Relaxed structures: SiC

One point defect at a time was put into SiC: C vacancy; Si-on-C antisite; C-on-Si antisite. The perfect cell has 36 atoms. Its lattice was held, and the atoms relaxed.

A neutral Si-on-C antisite in SiC (P63mc), 36-atom cell, relaxed in PBE (Quantum ESPRESSO):
{"group": "R3m", "cell": {"a": 9.272, "c": 15.216}, "sites": [["C", "3a", 0, 0, 0.1525], ["C", "3a", 0, 0, 0.82], ["C", "9b", 0.1061, 0.553, 0.981], ["C", "9b", 0.1065, 0.5533, 0.3239], ["C", "9b", 0.1103, 0.5552, 0.6527], ["C", "18c", 0.0003, 0.3373, 0.4862], ["Si", "3a", 0, 0, 0.278], ["Si", "3a", 0, 0, 0.4866], ["Si", "3a", 0, 0, 0.6289], ["Si", "3a", 0, 0, 0.9456], ["Si", "9b", 0.0835, 0.5417, 0.104], ["Si", "9b", 0.1083, 0.5541, 0.4472], ["Si", "9b", 0.1107, 0.5553, 0.778], ["Si", "18c", 0, 0.3357, 0.2768]]}
